Relaxed structures from a DFT study of Na on Ti's site in TiO2 (I41/amd)

They can include metastable forms and reference structures, such as a clean host or a free molecule. Learned potentials proposed many of the starting structures, and made any amorphous part.

A periodic cell (NaO96Ti47, charge -1), relaxed in r2SCAN:
144
Lattice="0 -7.5551 9.58 0 7.5551 9.58 -11.3326 -7.5551 0" pbc="T T T"
O -10.461 -6.504 0.84
O -3.726 -2.819 0.806
Ti -7.55 -4.868 1.152
O -9.534 -5.572 1.55
O -5.708 -4.727 1.557
O -1.827 -0.776 1.598
O -7.68 -4.726 3.053
O -11.289 -8.429 3.218
O -3.83 -4.718 3.17
O -3.763 -0.963 3.164
Ti -5.749 -4.729 3.548
Ti -9.383 -8.544 3.637
Ti -1.864 -0.914 3.583
Ti -9.595 -4.826 3.674
O -5.705 -6.605 3.987
O -5.71 -2.862 3.968
O -1.89 -2.811 3.967
O -1.955 0.956 4.028
O -9.396 -6.674 4.088
O -5.711 -4.73 5.545
O -9.401 -8.537 5.635
O -9.452 -4.749 5.601
O -1.88 -4.707 5.566
O -5.633 -0.979 5.552
O -1.876 -0.933 5.573
O -1.928 2.85 5.647
Ti -5.628 0.917 5.948
Ti -9.462 -10.425 6.01
Ti -9.429 -6.666 6.04
Ti -5.663 -6.606 5.996
Ti -5.655 -2.851 5.977
Ti -9.452 -2.846 5.971
Ti -1.868 -2.809 5.973
Ti -1.885 0.971 5.992
O -11.331 -10.361 6.339
O -11.328 -6.596 6.394
O -7.543 -6.637 6.417
O -3.771 -6.575 6.389
O -7.566 -2.858 6.384
O -3.781 -2.865 6.376
O -3.767 0.903 6.395
O -0.005 4.764 6.417
O -5.649 0.937 7.944
O -9.447 -10.356 7.971
O -9.432 -6.596 8.008
O -5.655 -6.602 7.973
O -1.867 -6.605 7.977
O -5.666 -2.851 7.953
O -9.459 -2.785 7.978
O -1.897 -2.78 7.951
O -1.899 1.02 7.987
O -1.882 4.793 7.999
Ti -11.234 -14.006 8.292
Ti -7.51 0.867 8.333
Ti -7.572 -10.439 8.401
Ti -7.531 -6.64 8.406
Ti -3.744 -6.594 8.384
Ti -7.561 -2.876 8.358
Ti -3.769 -2.842 8.374
Ti -0.005 -2.793 8.406
Ti -3.768 0.948 8.391
Ti -0.002 1.008 8.377
Ti -0.008 4.826 8.411
O -0.013 -4.685 8.549
O -0.043 -0.835 8.711
O -7.532 -8.54 8.803
O -3.772 -8.489 8.787
O -7.575 -4.753 8.784
O -3.762 -4.715 8.792
O -7.558 -0.999 8.769
O -3.779 -0.94 8.792
O -3.788 2.844 8.795
O -0.009 2.941 8.799
O -0.011 6.764 8.926
O -11.257 -10.213 10.265
O -11.331 -6.534 10.349
O -7.497 -2.877 10.345
O -7.356 0.842 10.303
O -7.712 -10.475 10.381
O -7.532 -6.643 10.381
O -3.873 -6.615 10.36
O -3.76 -2.832 10.364
O -3.807 0.948 10.376
O -0.003 4.795 10.418
Ti -0.001 -0.908 10.737
Ti -7.561 -8.566 10.773
Ti -3.737 -8.476 10.779
Ti -7.556 -4.762 10.787
Ti -3.797 -4.719 10.811
Na -0.089 -4.626 10.775
Ti -7.496 -1.022 10.78
Ti -3.759 -0.952 10.776
Ti -11.209 -0.933 10.826
Ti -3.77 2.839 10.775
Ti -0.002 2.858 10.775
O -5.667 -8.578 11.165
O -9.438 -8.435 11.179
O -9.459 -4.696 11.177
O -5.708 -4.733 11.219
O -5.635 -1.034 11.214
O -1.891 -0.907 11.184
O -1.907 2.841 11.181
O -2.052 -4.853 11.295
O -9.358 -1.137 11.252
O -7.554 -8.536 12.758
O -7.596 -4.736 12.772
O -3.862 -4.651 12.848
O -7.516 -0.926 12.782
O -3.766 -0.93 12.78
O -0.003 -0.947 12.757
O -0.023 2.85 12.764
O -0.029 -4.73 13.002
Ti -9.457 -8.551 13.146
Ti -5.668 -8.526 13.138
Ti -9.465 -4.743 13.166
Ti -5.692 -4.718 13.197
Ti -1.916 -4.717 13.154
Ti -5.639 -0.952 13.202
Ti -1.874 -0.934 13.184
Ti -1.918 2.845 13.175
O -9.452 -6.631 13.543
O -9.454 -10.426 13.561
O -5.676 -6.635 13.561
O -9.446 -2.852 13.6
O -5.728 -2.828 13.622
O -1.908 -2.816 13.6
O -1.893 0.961 13.577
O -9.439 -8.528 15.13
O -9.427 -4.751 15.157
O -5.655 -4.739 15.184
O -5.638 -0.939 15.184
O -1.89 -0.922 15.166
Ti -9.391 -6.643 15.512
Ti -5.679 -2.847 15.594
Ti -1.894 -2.839 15.573
Ti -1.885 0.952 15.579
O -7.514 -6.677 15.914
O -11.303 -6.609 15.953
O -7.549 -2.875 15.995
O -3.785 -2.82 16.002
O -9.379 -6.658 17.465
O -5.676 -2.854 17.597
Ti -3.778 -2.814 17.976
O -7.607 -4.787 18.34

A periodic cell (NaO96Ti47, charge +1), relaxed in r2SCAN:
144
Lattice="0 -7.5551 9.58 0 7.5551 9.58 -11.3326 -7.5551 0" pbc="T T T"
O -3.713 -2.803 0.793
O -9.917 -6.581 1.021
Ti -7.41 -4.759 1.159
O -5.629 -4.658 1.567
O -1.877 -0.794 1.588
O -9.299 -5.504 1.685
O -7.593 -4.604 3.083
O -11.274 -8.469 3.172
O -3.795 -4.707 3.171
O -3.768 -0.919 3.17
Ti -5.709 -4.685 3.585
Ti -1.91 -0.897 3.634
Ti -9.425 -8.462 3.738
Ti -9.53 -4.733 3.739
O -5.755 -6.591 3.964
O -5.653 -2.815 3.996
O -1.874 -2.797 3.967
O -1.888 0.973 4.016
O -9.355 -6.606 4.12
O -9.438 -8.499 5.623
O -5.712 -4.702 5.552
O -1.924 -4.7 5.551
O -5.654 -0.934 5.565
O -1.879 -0.922 5.573
O -1.904 2.868 5.635
O -9.451 -4.693 5.657
Ti -9.476 -10.423 5.998
Ti -5.708 -6.588 5.966
Ti -9.433 -2.771 5.997
Ti -5.649 -2.81 5.992
Ti -1.872 -2.815 5.98
Ti -1.881 1.008 5.987
Ti -9.437 -6.587 6.076
O -3.823 -6.575 6.349
O -0.007 -2.839 6.344
O -11.325 -6.598 6.403
O -7.563 -6.605 6.427
O -7.561 -2.808 6.4
O -3.781 -2.822 6.386
O -3.754 0.937 6.374
O -0.008 4.79 6.424
O -1.914 -6.652 7.895
O -5.644 0.978 7.921
O -9.463 -10.372 7.954
O -9.44 -6.581 8.031
O -5.672 -6.585 7.96
O -5.667 -2.831 7.979
O -1.885 -2.839 7.958
O -9.462 -2.737 7.989
O -1.897 1 7.981
O -1.883 4.817 7.997
Ti -7.521 0.949 8.305
Ti -7.583 -10.393 8.373
Ti -7.535 -6.598 8.426
Ti -3.788 -6.586 8.367
Ti -0.01 -2.912 8.422
Ti -7.562 -2.822 8.373
Ti -3.768 -2.845 8.378
Ti -0.022 0.925 8.377
Ti -3.777 0.958 8.385
Ti -0.01 4.747 8.366
O -11.315 -12.383 8.593
O -7.525 -0.933 8.742
O -0.034 -0.915 8.722
O -7.548 -8.501 8.797
O -3.815 -8.479 8.784
O -7.556 -4.698 8.798
O -3.758 -4.719 8.776
O -3.765 -0.931 8.776
O -3.768 2.858 8.783
O -0.008 2.91 8.794
O -0.016 6.805 8.972
O -11.247 -10.327 10.281
O -7.255 0.937 10.27
O -0.02 0.951 10.347
O -7.677 -10.428 10.365
O -7.52 -6.602 10.389
O -3.873 -6.601 10.352
O -11.275 -2.823 10.444
O -7.696 -2.778 10.372
O -3.747 -2.827 10.354
O -3.787 0.956 10.365
Ti -11.32 -8.565 10.721
Ti -7.391 -0.913 10.716
Ti -3.715 -0.945 10.75
Na -11.323 -12.374 10.771
Ti -7.574 -8.517 10.766
Ti -3.827 -8.471 10.761
Ti -11.316 -4.808 10.783
Ti -7.55 -4.695 10.784
Ti -3.764 -4.716 10.805
Ti -3.717 2.855 10.759
Ti -0.107 6.451 10.815
O -9.463 -0.376 11.063
O -5.676 -8.561 11.17
O -9.442 -8.451 11.165
O -9.456 -4.742 11.168
O -5.702 -4.638 11.185
O -5.627 -1.02 11.165
O -1.879 -0.952 11.167
O -1.878 2.857 11.169
O -1.998 -4.827 11.265
O -7.616 -0.963 12.661
O -0.002 -0.954 12.748
O -7.556 -8.513 12.751
O -7.583 -4.688 12.761
O -3.83 -4.674 12.819
O -3.793 -0.919 12.756
O -0.011 2.833 12.759
O -11.291 -12.271 12.985
Ti -9.459 -8.499 13.14
Ti -9.452 -4.7 13.148
Ti -1.864 -4.698 13.118
Ti -5.683 -8.489 13.168
Ti -5.672 -4.686 13.162
Ti -5.659 -0.936 13.179
Ti -1.875 -0.94 13.161
Ti -1.909 2.869 13.17
O -9.424 -6.603 13.523
O -5.681 -6.597 13.547
O -1.914 0.96 13.532
O -9.428 -10.377 13.593
O -9.461 -2.806 13.561
O -5.723 -2.799 13.589
O -1.904 -2.819 13.58
O -9.436 -8.481 15.132
O -9.428 -4.716 15.137
O -5.684 -0.92 15.142
O -1.914 -0.925 15.131
O -5.643 -4.696 15.157
Ti -9.352 -6.604 15.486
Ti -5.606 -6.587 15.517
Ti -1.982 0.952 15.496
Ti -5.689 -2.825 15.576
Ti -1.916 -2.823 15.561
O -0.007 0.962 15.815
O -7.508 -6.59 15.896
O -7.563 -2.828 15.973
O -3.789 -2.792 15.988
O -9.406 -6.683 17.431
Ti -11.321 -6.548 17.649
O -5.684 -2.842 17.573
Ti -3.789 -2.805 17.964
O -7.627 -4.733 18.33

A periodic cell (NaO96Ti47, charge +3, atomic moments summing to 1.6 μB), relaxed in r2SCAN:
144
Lattice="0 -7.5551 9.58 0 7.5551 9.58 -11.3326 -7.5551 0" pbc="T T T"
O -3.721 -2.805 0.792
O -9.937 -6.561 1.05
Ti -7.395 -4.765 1.146
O -5.624 -4.66 1.586
O -1.868 -0.79 1.576
O -9.303 -5.474 1.686
O -7.567 -4.618 3.124
O -11.279 -8.557 3.168
O -3.783 -4.728 3.179
O -3.758 -0.897 3.172
Ti -5.647 -4.7 3.612
Ti -1.908 -0.907 3.633
Ti -9.43 -8.489 3.742
Ti -9.355 -4.745 3.769
O -5.74 -6.606 3.978
O -5.627 -2.829 4.004
O -1.893 -2.81 3.974
O -1.771 0.982 3.991
O -9.525 -6.611 4.103
O -9.394 -8.506 5.626
O -5.681 -4.717 5.57
O -1.871 -4.713 5.56
O -5.636 -0.946 5.566
O -1.895 -0.919 5.562
O -1.965 2.858 5.635
O -9.299 -4.705 5.653
Ti -5.593 0.948 5.939
Ti -9.474 -10.453 6.005
Ti -5.696 -6.608 5.977
Ti -9.428 -2.79 6.019
Ti -5.64 -2.816 5.997
Ti -1.869 -2.825 5.974
Ti -1.868 1.005 5.985
Ti -9.423 -6.617 6.083
O -0.002 -2.766 6.335
O -11.313 -6.553 6.402
O -7.549 -6.637 6.421
O -3.8 -6.601 6.377
O -7.543 -2.805 6.402
O -3.763 -2.829 6.401
O -3.751 0.931 6.367
O -0.002 4.745 6.411
O -1.874 -6.539 7.939
O -5.637 0.953 7.929
O -9.475 -10.48 7.975
O -9.435 -6.573 8.025
O -5.665 -6.608 7.973
O -1.865 -2.914 7.973
O -9.458 -2.765 7.972
O -5.66 -2.812 7.991
O -1.885 1 7.97
O -1.873 4.802 7.987
Ti -7.495 0.944 8.32
Ti -7.573 -10.393 8.382
Ti -7.53 -6.607 8.431
Ti -3.796 -6.581 8.386
Ti -7.546 -2.822 8.371
Ti -3.766 -2.837 8.386
Ti -0.011 -2.732 8.406
Ti -3.765 0.954 8.383
Ti -0.014 0.995 8.365
Ti -0.012 4.732 8.355
O -11.327 -12.409 8.529
O -7.571 -0.928 8.746
O -0.019 -0.883 8.697
O -7.579 -8.514 8.799
O -3.754 -8.472 8.781
O -7.545 -4.703 8.796
O -3.789 -4.717 8.794
O -3.724 -0.939 8.774
O -3.758 2.855 8.78
O -0.005 2.903 8.794
O -11.331 -0.811 8.943
O -11.272 -10.299 10.262
O -7.262 0.931 10.283
O -0.029 0.95 10.339
O -7.685 -10.437 10.379
O -7.521 -6.612 10.386
O -3.886 -6.603 10.361
O -11.284 -2.842 10.437
O -7.705 -2.783 10.372
O -3.763 -2.826 10.364
O -3.799 0.952 10.358
Ti -7.407 -0.921 10.725
Ti -3.722 2.849 10.745
Ti -11.331 -8.539 10.75
Ti -7.574 -8.531 10.774
Ti -3.826 -8.476 10.764
Ti -11.322 -4.814 10.8
Na -0.016 -4.78 10.778
Ti -7.562 -4.702 10.769
Ti -3.801 -4.716 10.792
Ti -3.727 -0.95 10.752
Ti -0.107 6.426 10.835
O -9.481 -0.358 11.075
O -5.677 -8.565 11.174
O -9.448 -8.447 11.17
O -9.462 -4.752 11.174
O -5.718 -4.634 11.204
O -5.642 -1.02 11.173
O -1.89 -0.942 11.171
O -1.882 2.852 11.176
O -2.029 -4.807 11.284
O -7.634 -0.947 12.675
O -0.011 -0.927 12.745
O -7.565 -8.576 12.761
O -7.605 -4.706 12.767
O -3.797 -0.956 12.764
O -0.017 2.813 12.765
O -3.87 -4.703 12.851
O -11.282 -12.248 13.064
Ti -9.465 -8.509 13.131
Ti -2.022 -4.705 13.132
Ti -5.683 -8.503 13.17
Ti -9.468 -4.712 13.153
Ti -5.745 -4.699 13.188
Ti -1.891 -0.955 13.161
Ti -5.662 -0.948 13.188
Ti -1.905 2.862 13.171
O -9.422 -6.622 13.53
O -1.928 0.947 13.546
O -9.568 -10.421 13.552
O -5.714 -6.613 13.553
O -9.459 -2.828 13.576
O -5.75 -2.812 13.598
O -1.832 -2.843 13.562
O -9.379 -8.519 15.121
O -9.468 -4.744 15.146
O -1.955 -0.95 15.131
O -5.67 -0.935 15.15
O -5.671 -4.711 15.17
Ti -9.326 -6.628 15.474
Ti -1.983 0.945 15.477
Ti -5.688 -2.834 15.584
Ti -1.918 -2.839 15.567
O -0.003 0.788 15.796
O -7.511 -6.629 15.913
O -7.57 -2.837 15.993
O -3.794 -2.81 15.99
O -9.423 -6.564 17.456
Ti -11.316 -6.703 17.606
O -5.679 -2.819 17.586
Ti -3.79 -2.802 17.965
O -7.56 -4.736 18.346

A periodic cell (NaO96Ti47, atomic moments summing to 0.9 μB), relaxed in r2SCAN:
144
Lattice="0 -7.5551 9.58 0 7.5551 9.58 -11.3326 -7.5551 0" pbc="T T T"
O -3.699 -2.808 0.797
O -10.04 -6.306 0.964
Ti -7.404 -4.752 1.154
O -9.393 -5.322 1.595
O -5.628 -4.676 1.565
O -1.86 -0.772 1.601
O -7.608 -4.659 3.076
O -11.323 -8.431 3.219
O -3.796 -4.693 3.173
O -3.779 -0.931 3.168
Ti -9.418 -8.486 3.614
Ti -5.715 -4.696 3.587
Ti -1.896 -0.891 3.608
Ti -9.566 -4.722 3.74
O -5.704 -6.587 3.976
O -5.679 -2.823 3.987
O -1.885 -2.796 3.966
O -1.951 0.975 4.036
O -9.386 -6.616 4.051
O -9.44 -8.501 5.606
O -9.458 -4.702 5.637
O -5.72 -4.703 5.551
O -1.909 -4.7 5.553
O -5.651 -0.944 5.565
O -1.894 -0.922 5.582
O -1.923 2.868 5.653
Ti -9.476 -10.391 5.983
Ti -9.441 -6.639 6.019
Ti -5.698 -6.596 5.97
Ti -9.436 -2.779 5.999
Ti -5.655 -2.813 5.987
Ti -1.878 -2.802 5.971
Ti -1.898 0.994 5.997
O -0.008 -2.825 6.336
O -7.564 -6.612 6.4
O -3.811 -6.559 6.359
O -7.567 -2.814 6.398
O -3.787 -2.84 6.382
O -3.776 0.934 6.396
O -0.005 0.963 6.383
O -0.009 4.788 6.424
O -1.911 -6.655 7.917
O -9.461 -10.378 7.951
O -9.444 -6.599 7.989
O -5.677 -6.586 7.957
O -5.67 -2.836 7.97
O -1.893 -2.819 7.953
O -9.464 -2.741 7.992
O -5.664 0.954 7.952
O -1.903 1.006 7.987
O -1.886 4.823 7.997
Ti -7.538 0.919 8.35
Ti -7.585 -10.4 8.371
Ti -7.551 -6.61 8.397
Ti -3.787 -6.592 8.374
Ti -0.008 -2.873 8.403
Ti -7.555 -2.837 8.378
Ti -3.769 -2.843 8.378
Ti -0.014 0.944 8.353
Ti -3.787 0.951 8.394
Ti -0.018 4.761 8.376
O -0.022 -4.786 8.585
O -0.044 -0.892 8.702
O -7.551 -8.51 8.789
O -3.811 -8.482 8.782
O -7.588 -4.72 8.779
O -3.76 -4.719 8.784
O -11.33 -4.641 8.78
O -7.561 -0.952 8.774
O -3.776 -0.938 8.781
O -3.775 2.854 8.787
O -11.319 -0.739 8.994
O -11.236 -10.28 10.261
O -3.887 -6.609 10.348
O -7.377 0.913 10.325
O 0 0.967 10.332
O -7.679 -10.427 10.369
O -7.535 -6.615 10.37
O -7.549 -2.834 10.359
O -3.773 -2.832 10.36
O -3.803 0.953 10.371
O -0.062 4.722 10.422
Ti -0.003 -0.974 10.722
Ti -7.563 -8.519 10.766
Ti -3.774 -8.471 10.773
Ti -11.318 -4.793 10.775
Ti -7.552 -4.723 10.779
Ti -3.802 -4.72 10.808
Na -0.118 -4.703 10.782
Ti -11.326 -1.105 10.835
Ti -7.523 -0.956 10.771
Ti -3.773 -0.949 10.765
Ti -3.713 2.848 10.762
O -5.673 -8.563 11.167
O -9.443 -8.441 11.167
O -9.46 -4.701 11.16
O -5.71 -4.709 11.208
O -9.427 -0.996 11.203
O -5.655 -1.004 11.191
O -1.892 -0.941 11.163
O -1.885 2.813 11.173
O -2.059 -4.867 11.302
O -7.558 -8.504 12.75
O -0.004 -0.947 12.743
O -7.597 -4.7 12.758
O -3.861 -4.642 12.849
O -7.547 -0.911 12.758
O -3.779 -0.929 12.761
O -0.015 2.842 12.753
O 0 -4.709 12.999
Ti -9.461 -8.494 13.134
Ti -5.679 -8.495 13.152
Ti -9.459 -4.698 13.154
Ti -5.688 -4.695 13.191
Ti -1.903 -4.704 13.153
Ti -5.655 -0.935 13.177
Ti -1.881 -0.936 13.154
Ti -1.912 2.867 13.178
O -9.438 -6.601 13.527
O -1.912 0.961 13.544
O -9.429 -10.374 13.582
O -5.689 -6.607 13.567
O -9.461 -2.811 13.567
O -5.735 -2.804 13.607
O -1.908 -2.814 13.59
O -9.444 -8.485 15.133
O -9.426 -4.714 15.137
O -1.915 -0.92 15.139
O -5.664 -4.708 15.179
O -5.657 -0.921 15.166
Ti -9.359 -6.601 15.494
Ti -5.63 -6.603 15.535
Ti -1.966 0.95 15.514
Ti -5.687 -2.82 15.58
Ti -1.914 -2.821 15.566
O -7.519 -6.619 15.917
O -0.003 0.962 15.853
O -7.562 -2.824 15.978
O -3.791 -2.802 15.994
O -9.409 -6.657 17.44
O -5.683 -2.841 17.582
Ti -11.313 -6.521 17.695
Ti -3.793 -2.805 17.971
O -7.598 -4.743 18.337

A periodic cell (NaO96Ti47, charge +2, atomic moments summing to 0.9 μB), relaxed in r2SCAN:
144
Lattice="0 -7.5551 9.58 0 7.5551 9.58 -11.3326 -7.5551 0" pbc="T T T"
O -3.728 -2.793 0.793
Ti -7.425 -4.694 1.193
O -5.65 -4.675 1.569
O -1.855 -0.797 1.633
O -7.611 -4.72 3.097
O -3.811 -4.752 3.175
O -3.796 -1.01 3.177
O -0.007 -1.026 3.272
Ti -9.414 -8.55 3.634
O -11.302 -5.011 3.601
Ti -5.715 -4.74 3.609
Ti -5.687 -0.977 3.583
Ti -1.937 -0.987 3.641
Ti -9.521 -4.836 3.798
O -5.709 -6.635 3.991
O -5.694 -2.863 3.998
O -1.935 -2.871 3.988
O -2.013 0.867 4.044
O -9.283 -6.699 4.062
O -9.481 -8.558 5.636
O -1.887 -4.767 5.558
O -5.7 -4.748 5.567
O -5.669 -0.978 5.57
O -1.881 -0.989 5.619
O -1.979 2.803 5.642
O -9.371 -4.751 5.66
Ti -9.47 -10.471 5.991
Ti -9.403 -6.713 6.04
Ti -5.678 -6.648 5.98
Ti -1.896 -2.886 5.99
Ti -9.419 -2.827 5.991
Ti -5.66 -2.848 5.995
Ti -5.66 0.917 5.969
Ti -1.934 0.918 6.012
O -0.013 -2.893 6.322
O -0.001 0.998 6.345
O -7.536 -6.686 6.418
O -3.787 -6.634 6.405
O -3.785 -2.883 6.405
O -7.557 -2.845 6.401
O -3.806 0.873 6.404
O -0.011 4.719 6.397
O -9.494 -10.468 7.971
O -5.66 -6.573 7.989
O -9.433 -6.523 7.98
O -1.857 -6.464 7.962
O -1.866 -2.896 7.969
O -5.671 -2.789 7.987
O -9.461 -2.719 7.964
O -5.685 0.968 7.984
O -1.91 1.05 7.971
O -1.889 4.82 7.971
Ti -0.015 -2.507 8.322
Ti -0.013 1.152 8.258
Ti -0.027 4.764 8.317
Ti -7.585 -10.375 8.373
Ti -7.538 -6.572 8.412
Ti -3.795 -6.548 8.416
Ti -7.554 -2.797 8.391
Ti -3.776 -2.828 8.397
Ti -7.554 0.976 8.38
Ti -3.804 0.975 8.396
O -0.014 -0.741 8.586
O -7.604 -8.485 8.782
O -3.753 -8.449 8.794
O -7.552 -4.683 8.791
O -3.777 -4.692 8.816
O -11.323 -4.593 8.769
O -7.574 -0.906 8.799
O -3.737 -0.925 8.777
O -3.785 2.876 8.781
O -0.013 6.714 8.968
O -11.216 -12.878 9.603
O -0.009 -2.606 10.115
O -0.017 1.026 10.272
O -10.223 -13.266 10.422
O -7.632 -10.383 10.373
O -7.529 -6.587 10.372
O -3.783 -6.576 10.389
O -7.609 -2.797 10.377
O -3.774 -2.802 10.381
O -7.612 0.983 10.374
O -3.805 0.976 10.36
O -0.026 4.695 10.44
Ti -0.016 -0.825 10.68
Ti -7.568 -8.483 10.754
Ti -3.785 -8.456 10.779
Ti -11.304 -4.761 10.842
Ti -7.497 -4.688 10.785
Ti -3.672 -4.683 10.848
Ti -7.559 -0.915 10.782
Ti -3.781 -0.923 10.754
Ti -3.73 2.869 10.753
Ti -0.016 6.387 10.938
O -9.633 -12.214 11.062
O -9.462 -8.428 11.146
O -5.673 -8.492 11.166
O -9.444 -4.719 11.178
O -5.668 -4.664 11.204
O -5.686 -0.895 11.172
O -1.898 -0.885 11.153
O -9.494 -0.829 11.22
O -1.895 2.834 11.182
O -1.899 -4.673 11.316
Na -0.087 -3.241 12.045
O -7.576 -8.563 12.744
O -0.017 -0.986 12.677
O -7.568 -4.752 12.769
O -3.813 -4.764 12.832
O -7.558 -1.035 12.757
O -3.785 -1.001 12.751
O -0.013 2.793 12.766
Ti -9.448 -8.528 13.13
Ti -9.43 -4.75 13.148
Ti -1.893 -4.858 13.177
Ti -5.669 -4.74 13.177
Ti -5.671 -0.979 13.17
Ti -1.919 -0.972 13.158
Ti -1.941 2.815 13.164
O -9.549 -10.437 13.535
O -9.449 -6.647 13.546
O -5.7 -6.645 13.58
O -9.43 -2.877 13.581
O -5.686 -2.854 13.596
O -1.809 -2.881 13.56
O -1.916 0.915 13.553
O -9.412 -8.537 15.119
O -9.462 -4.78 15.148
O -1.952 -0.974 15.128
O -5.678 -4.748 15.182
O -5.659 -0.964 15.155
Ti -9.382 -6.647 15.511
Ti -1.933 -2.888 15.53
Ti -1.968 0.911 15.51
Ti -5.686 -2.861 15.575
O -0.013 0.772 15.881
O -7.557 -6.665 15.965
O -7.574 -2.857 15.984
O -3.796 -2.844 15.982
O -9.477 -6.534 17.505
O -5.684 -2.783 17.575
Ti -0.021 0.772 17.729
Ti -3.797 -2.78 17.962
O -7.544 -4.706 18.351

A periodic cell (NaO96Ti47, charge +3, atomic moments summing to 1.7 μB), relaxed in r2SCAN:
144
Lattice="0 -7.5551 9.58 0 7.5551 9.58 -11.3326 -7.5551 0" pbc="T T T"
O -11.328 -7.392 0.205
O -3.765 -2.818 0.821
Ti -7.625 -4.758 1.197
O -5.673 -4.747 1.603
O -1.86 -0.891 1.673
O -7.524 -4.73 3.221
O -3.804 -4.716 3.183
O -3.801 -0.934 3.18
O -0.015 -1.046 3.38
Ti -9.416 -4.742 3.524
Ti -5.694 -4.737 3.595
Ti -9.346 -8.495 3.694
Ti -1.994 -0.925 3.683
O -9.411 -6.625 4.026
O -5.662 -6.645 3.984
O -5.669 -2.834 3.987
O -1.929 -2.832 3.979
O -1.926 0.947 4.113
O -1.991 -4.726 5.544
O -9.384 -8.524 5.617
O -9.49 -4.733 5.646
O -5.701 -4.738 5.581
O -1.97 -0.979 5.637
O -5.7 -0.939 5.553
Ti -5.742 -6.632 5.942
O -1.754 2.829 5.862
Ti -9.466 -10.407 6.001
Ti -9.462 -6.582 6
Ti -9.458 -2.866 5.971
Ti -1.869 -2.873 5.987
Ti -5.705 -2.848 5.963
Ti -5.642 0.926 5.979
Ti -1.902 0.858 6.118
O -3.833 -6.675 6.319
O -0.017 -2.853 6.335
O -7.579 -6.626 6.387
O -7.596 -2.843 6.401
O -3.819 -2.82 6.353
O -0.004 0.813 6.415
O -3.788 0.975 6.42
O -0.003 4.755 6.45
O -1.906 -6.649 7.854
O -1.917 -2.844 7.946
O -9.465 -10.416 7.967
O -5.686 -6.678 7.952
O -9.444 -6.605 7.994
O -9.483 -2.791 8.031
O -5.704 -2.799 7.956
O -5.69 0.942 7.968
O -1.909 0.867 8.042
O -1.872 4.846 8.068
Ti -3.79 -6.708 8.27
Ti -3.797 -2.755 8.273
Ti -7.589 -10.432 8.381
Ti -11.307 -6.744 8.374
Ti -7.558 -6.662 8.38
Ti -11.326 -3.061 8.385
Ti -0.017 -2.881 8.423
Ti -7.571 -2.817 8.377
Ti -7.574 0.929 8.365
Ti -3.814 0.957 8.414
O -3.942 -4.741 8.591
O -0.054 -4.745 8.582
O -0.05 2.752 8.75
O -11.298 -8.539 8.754
O -7.585 -8.531 8.775
O -3.814 -8.513 8.789
O -7.572 -4.734 8.782
O -7.586 -0.955 8.789
O -3.823 -0.944 8.773
O -3.767 2.833 8.802
O -0.033 6.821 8.769
O -3.709 -6.577 10.294
O -3.779 -2.887 10.3
O -0.139 -2.846 10.306
O -7.543 0.904 10.349
O -7.538 -10.417 10.363
O -7.598 -6.635 10.359
Ti -4.145 -4.731 10.406
O -7.617 -2.846 10.37
O -3.813 0.919 10.381
O -0.024 0.875 10.366
O -0.024 4.617 10.368
Ti -7.71 -4.744 10.696
Ti -7.575 -8.54 10.75
Ti -3.797 -8.498 10.782
Na -0.214 -4.996 10.774
Ti -0.023 -1.098 10.769
Ti -7.558 -0.961 10.775
Ti -3.794 -0.965 10.762
Ti -0.077 2.656 10.817
Ti -3.848 2.822 10.788
O -9.393 -12.387 11.238
O -9.456 -8.58 11.164
O -5.66 -8.465 11.156
O -9.506 -4.756 11.18
O -5.775 -4.751 11.194
O -5.681 -1.006 11.169
O -1.923 -0.977 11.181
O -9.483 -0.939 11.249
O -1.926 2.797 11.174
Ti -0.001 6.251 11.157
O -2.712 -4.715 11.823
O -7.559 -8.507 12.745
O -3.786 -1 12.748
O -3.594 -4.764 12.85
O -7.64 -4.719 12.789
O -7.537 -1.004 12.773
O -0.022 -1.018 12.762
O -0.053 2.789 12.768
O -11.313 -12.338 12.962
Ti -9.466 -8.551 13.132
Ti -1.896 -0.981 13.146
Ti -1.968 2.855 13.149
Ti -5.715 -8.512 13.163
Ti -9.549 -4.716 13.213
Ti -5.907 -4.736 13.198
Ti -5.64 -0.986 13.17
O -9.429 -6.643 13.506
O -5.601 -6.592 13.542
O -5.581 -2.894 13.55
O -1.962 0.918 13.507
O -9.419 -10.42 13.584
Ti -1.597 -4.722 13.608
O -9.471 -2.85 13.571
O -1.93 -2.858 13.686
O -9.469 -8.523 15.125
O -9.424 -4.738 15.139
O -5.716 -4.738 15.142
O -5.709 -0.994 15.138
O -1.879 -0.933 15.164
Ti -9.345 -6.668 15.443
Ti -1.994 0.947 15.439
Ti -5.686 -2.854 15.591
Ti -1.907 -2.737 15.68
O -0.017 1.05 15.691
O -7.533 -6.631 15.928
O -7.553 -2.88 15.977
O -3.774 -2.869 16.021
O -9.464 -6.677 17.438
Ti 0.001 1.187 17.509
O -5.677 -2.859 17.568
Ti -3.811 -2.855 17.993
O -7.621 -4.76 18.353
